Relaxed structures: WMoP2Cl2

One point defect at a time was put into strained WMoP2Cl2: Cl vacancy (next to 3 W); Mo-on-W antisite. The perfect cell has 24 atoms. Its lattice was held, and the atoms relaxed.

WMoP2Cl2 (P3m1), under +2.25% of biaxial strain in the (0001) plane, relaxed in PBE+D3(BJ) (GPAW):
{"group": "P3m1", "cell": {"a": 3.194, "c": 12.224}, "sites": [["Cl", "1a", 0, 0, 0.1157], ["Cl", "1c", "2/3", "1/3", 0.6161], ["Mo", "1a", 0, 0, 0.75], ["P", "1a", 0, 0, 0.3837], ["P", "1c", "2/3", "1/3", 0.8825], ["W", "1c", "2/3", "1/3", 0.252]]}

A neutral Cl vacancy (next to 3 W) in WMoP2Cl2 (P3m1), under +2.25% of biaxial strain in the (0001) plane, 24-atom cell, relaxed in PBE+D3(BJ) (GPAW):
{"group": "P3m1", "cell": {"a": 6.388, "c": 12.224}, "sites": [["Cl", "1b", "1/3", "2/3", 0.3867], ["Cl", "3d", 0.0009, 0.5004, 0.8805], ["Cl", "3d", 0.3332, 0.1666, 0.3862], ["Mo", "1a", 0, 0, 0.2518], ["Mo", "3d", 0.5001, 0.0002, 0.2519], ["P", "1a", 0, 0, 0.6109], ["P", "1b", "1/3", "2/3", 0.1194], ["P", "3d", 0.3331, 0.1665, 0.1189], ["P", "3d", 0.5033, 0.0065, 0.618], ["W", "1b", "1/3", "2/3", 0.7454], ["W", "3d", 0.3157, 0.1578, 0.745]]}

A neutral Mo-on-W antisite in WMoP2Cl2 (P3m1), under +2.25% of biaxial strain in the (0001) plane, 24-atom cell, relaxed in PBE+D3(BJ) (GPAW):
{"group": "P3m1", "cell": {"a": 6.388, "c": 12.224}, "sites": [["Cl", "1a", 0, 0, 0.3836], ["Cl", "1c", "2/3", "1/3", 0.8829], ["Cl", "3d", 0.0002, 0.5001, 0.3839], ["Cl", "3d", 0.1679, 0.3357, 0.8844], ["Mo", "1a", 0, 0, 0.7511], ["Mo", "1c", "2/3", "1/3", 0.2501], ["Mo", "3d", 0.1667, 0.3333, 0.2498], ["P", "1a", 0, 0, 0.1172], ["P", "1c", "2/3", "1/3", 0.6161], ["P", "3d", 0.1657, 0.3313, 0.6167], ["P", "3d", 0.5001, 0.0003, 0.1174], ["W", "3d", 0.0017, 0.5009, 0.7474]]}
